Sr3V2O8 (C2)

The starting structure is a calculated one from the Open Quantum Materials Database.

The geometry is from PBEsol (our DFT code, 420 eV cutoff) under symmetry constraints. Single-point runs followed with the hybrid HSE06 (our DFT code) and r2SCAN (VASP). Values from the machine-learned potential PET-OMat-S follow a separate relaxation.

Computing times, on virtual CPUs of a shared AMD EPYC server
Method | k-points | One run
PBEsol (our DFT code) | 5×5×4 | 54 s on 1 CPU
r2SCAN (VASP) | 5×5×4 | not given
r2SCAN-L (VASP) | 5×5×4 | not given
rMS-RPBEl (VASP) | 5×5×4 | not given
HSE06 (our DFT code) | 3×3×2 | 63 s on 1 CPU
PET-OMat-S | n/a | under 1 s on 1 CPU
One run is the wall time to compute the 13-atom cell from scratch, at fixed geometry with those k-points, plus any analysis of its bands, orbitals and charges, which differs between methods.

Monoclinic, C2 (No. 5), with a = 9.665 Å, b = 5.570 Å, c = 7.399 Å, β = 115.8°
O 4c (0.022, 0.224, 0.313), 4c (0.015, 0.724, 0.298), 4c (0.177, 0.445, 0.035), 4c (0.232, 0.471, 0.695)
V 4c (0.094, 0.469, 0.782)
Sr 2a (0, 0.994, 0), 4c (0.298, 0.467, 0.394)

V has 4 O at 1.69 to 1.71 Å.

At 0 K, PBEsol finds it unstable, with imaginary vibration at the zone centre (down to 73i cm⁻¹).

Property | Method and value
Band gap (eV) | PBEsol gives 3.66, HSE06 gives 5.26, r2SCAN gives 4.08
Formation energy (eV/atom) | PBEsol gives −2.934
Volume per atom (Å³) | PBEsol gives 13.80, PET-OMat-S gives 14.72
Highest TO phonon at Γ (cm⁻¹) | PBEsol gives 886, PET-OMat-S gives 863

In PBEsol the gap is indirect; the valence edge is mainly O p; the conduction edge is mainly V d.

A sample of this composition has been made, with a cell that fits R-3m (Singh and Johnston, 2007).